InAl5B2N8 (P3m1)

InAl5B2N8 was derived from ScAl5B2N8 (P3m1; itself made from AlN by substitution) by replacing Sc by In.

How was it computed?
The geometry is from HSE06 (VASP, 520 eV cutoff) under symmetry constraints. Values from r2SCAN (VASP) and the machine-learned potential PET-OMat-S follow a separate relaxation.

Computing times, on virtual CPUs of a shared Intel Xeon server
Method | k-points | One run
HSE06 (VASP) | 5×5×1 | not given
r2SCAN (VASP) | 9×9×1 | not given
rSCAN (GPAW) | 9×9×1 | 6.6 min on 2 CPUs
r2SCANh (VASP) | 5×5×1 | not given
PET-OMat-S | n/a | under 1 s on 1 CPU
One run is the wall time to compute the 16-atom cell from scratch, at fixed geometry with those k-points, plus any analysis of its bands, orbitals and charges, which differs between methods. Semilocal runs correct the energies, forces and stresses of HSE06 (VASP) for a coarse k-mesh, and a single run's time leaves them out.

A machine-learned potential finds that this structure, once disturbed, distorts and gains at least 158 meV per atom. The HSE06 k-mesh is coarse, which can put its gap about 0.05 eV off.

Where are the atoms?
The crystal is trigonal (P3m1). Its primitive cell in fractional coordinates:
a, b, c = 3.03, 3.03, 19.806 Å; α, β, γ = 90°, 90°, 120°
B 0.6667 0.3333 0.1369
B 0.6667 0.3333 0.8762
N 0.6667 0.3333 0.2128
N 0.3333 0.6667 0.1113
N 0.6667 0.3333 0.4663
N 0.3333 0.6667 0.3386
N 0.6667 0.3333 0.7215
N 0.3333 0.6667 0.5939
N 0.6667 0.3333 0.9514
N 0.3333 0.6667 0.85
Al 0.3333 0.6667 0.2444
Al 0.6667 0.3333 0.3722
Al 0.3333 0.6667 0.4997
Al 0.6667 0.3333 0.6273
Al 0.3333 0.6667 0.7548
In 0.3333 0.6667 0.0025

What does the calculation predict?
Property | Method and value
Band gap (eV) | HSE06 gives 2.19, r2SCAN gives 1.29
Formation energy (eV/atom) | HSE06 gives −0.953, r2SCAN gives −1.074, PET-OMat-S gives −0.899
Volume per atom (Å³) | HSE06 gives 9.85, r2SCAN gives 9.91, PET-OMat-S gives 10.12
Harmonic-mean electron mass (m_e) | r2SCAN gives 0.710

In HSE06 the gap is direct; the valence edge is mainly N p; the conduction edge is mainly N p and N s. TM in the program VASP has no result, as it failed a test of convergence.

What is known of its stability?
At 0 K, PET-OMat-S finds it unstable against strain.